ScNbGa2 (Pmmm)

The starting structure is that of TiAl (P4/mmm), with Ti replaced by equal parts of Sc and Nb and Al replaced by Ga in one ordered arrangement.

Method
VASP relaxed the cell in PBEsol, with PBE PAW potentials (Sc_sv, Ga_d, Nb_sv), a 500 eV cutoff, Gaussian smearing of 0.1 eV. That geometry also served for SCAN (VASP). A copy was also relaxed with the machine-learned potential MACE-MPA-0 and RPBE (GPAW).

Computing times, on virtual CPUs of a shared server
Method | k-points | One run
PBEsol (VASP) | 12×9×6 | not given
RPBE (GPAW) | 12×9×6 | 2.7 min on 2 CPUs
SCAN (VASP) | 12×9×6 | not given
MACE-MPA-0 | n/a | under 1 s on 1 CPU
One run is the wall time to compute the 4-atom cell from scratch, at fixed geometry with those k-points, plus any analysis of its bands, orbitals and charges, which differs between methods.

A machine-learned potential finds that this structure, once disturbed, distorts and gains at least 13 meV per atom. The density of states is a broadened average over interpolated bands, and can be 20% or more from the value at the Fermi level itself. The Fermi velocity is from interpolated bands, which at times puts it 10 to 20% too low.

Structure
The crystal is orthorhombic, Pmmm (No. 47), with a = 2.936 Å, b = 3.932 Å, c = 5.833 Å. Its sites are Sc 1f (1/2, 1/2, 0); Ga 2q (0, 0, 0.263); Nb 1h (1/2, 1/2, 1/2).

Properties
Property | PBEsol | MACE-MPA-0 | SCAN | RPBE
Formation energy (eV/atom) | −0.449 | −0.418 | n/a | −0.379
Volume per atom (Å³) | 16.83 | 17.32 | n/a | 17.97
Bulk modulus (GPa) | n/a | 114 | n/a | n/a
Density of states at E_F (states/eV per atom) | 0.61 | n/a | 0.54 | 0.65
Mean Fermi velocity (10⁵ m/s) | 4.2 | n/a | 4.5 | 3.9

It has no band gap in PBEsol, and the states at the Fermi level are mainly Sc d and Nb d.

Stability
At 0 K, MACE-MPA-0 finds it unstable, with imaginary vibration in a supercell of 64 atoms (down to 66i cm⁻¹).